Relaxed structures: MnCoS2

Films of MnCoS2 with (11-20) faces were cut to different thicknesses. Each has the bulk's composition, and bare surfaces. Indices refer to the conventional cell of the ordered crystal (R-3m). The in-plane lattice was held at the bulk's, and all atoms relaxed.

The (11-20) surface of MnCoS2 (R-3m), 5.3 Å film, spin-polarized, relaxed in PBE (GPAW):
12
Lattice="5.8108 -0.0034 0 -2.1394 5.725 0 0 0 16.524" pbc="T T F"
S 0.989 1.415 6.633
S 2.683 4.307 6.633
Mn -1.07 2.862 6.686
Co 2.905 -0.002 6.925
Mn 0 0 8.262
S 3.66 1.541 8.262
Co 1.836 2.861 8.262
S 0.012 4.18 8.262
Co 2.905 -0.002 9.599
Mn -1.07 2.862 9.838
S 0.989 1.415 9.891
S 2.683 4.307 9.891
